Relaxed structures: Nb5Fe

Films of Nb5Fe with (100) faces were cut to different thicknesses. Each has the bulk's composition, and bare surfaces. Indices refer to the conventional cell of the ordered crystal (Cmmm). On the cubic axes of the simpler crystal in which Fe and Nb aren't told apart, (100) is of the type {110}. The in-plane lattice was held at the bulk's, and all atoms relaxed.

Nb5Fe (Cmmm), spin-polarized, relaxed in PBEsol (Quantum ESPRESSO):
{"group": "Cmmm", "cell": {"a": 4.545, "b": 13.392, "c": 3.196}, "sites": [["Fe", "2c", 0, 0.5, 0.5], ["Nb", "2a", 0, 0, 0], ["Nb", "4i", 0, 0.3413, 0], ["Nb", "4j", 0, 0.1645, 0.5]]}

The (100) surface of Nb5Fe (Cmmm), 4.5 Å film, spin-polarized, relaxed in PBEsol (Quantum ESPRESSO):
12
Lattice="13.3918 0 0 0 3.1957 0 0 0 15.2693" pbc="T T F"
Nb 6.696 0 6.28
Nb 4.247 1.598 6.355
Nb 9.144 1.598 6.355
Nb 2.044 0 6.782
Nb 11.348 0 6.782
Fe 0 1.598 7.285
Fe 6.696 1.598 7.984
Nb 4.652 0 8.487
Nb 8.74 0 8.487
Nb 2.449 1.598 8.914
Nb 10.943 1.598 8.914
Nb 0 0 8.989

The (100) surface of Nb5Fe (Cmmm), 6.8 Å film, spin-polarized, relaxed in PBEsol (Quantum ESPRESSO):
18
Lattice="13.3918 0 0 0 3.1957 0 0 0 17.5386" pbc="T T F"
Nb 4.464 1.598 6.437
Nb 8.927 1.598 6.437
Nb 2.131 0 6.514
Nb 11.26 0 6.514
Nb 6.696 0 6.59
Fe 0 1.598 6.826
Nb 0 0 8.769
Nb 4.55 0 8.769
Nb 8.842 0 8.769
Nb 2.293 1.598 8.769
Fe 6.696 1.598 8.769
Nb 11.099 1.598 8.769
Fe 0 1.598 10.712
Nb 6.696 0 10.948
Nb 2.131 0 11.025
Nb 11.26 0 11.025
Nb 4.464 1.598 11.102
Nb 8.927 1.598 11.102

The (100) surface of Nb5Fe (Cmmm), 9.1 Å film, spin-polarized, relaxed in PBEsol (Quantum ESPRESSO):
24
Lattice="13.3918 0 0 0 3.1957 0 0 0 19.8078" pbc="T T F"
Nb 4.413 1.598 6.434
Nb 8.978 1.598 6.434
Nb 2.042 0 6.546
Nb 11.349 0 6.546
Nb 6.696 0 6.585
Fe 0 1.598 6.855
Nb 4.52 0 8.688
Nb 8.872 0 8.688
Fe 6.696 1.598 8.659
Nb 2.214 1.598 8.812
Nb 11.178 1.598 8.812
Nb 0 0 8.864
Nb 6.696 0 10.943
Nb 4.482 1.598 10.996
Nb 8.91 1.598 10.996
Nb 2.176 0 11.12
Nb 11.216 0 11.12
Fe 0 1.598 11.149
Fe 6.696 1.598 12.953
Nb 0 0 13.223
Nb 4.653 0 13.262
Nb 8.738 0 13.262
Nb 2.282 1.598 13.374
Nb 11.109 1.598 13.374
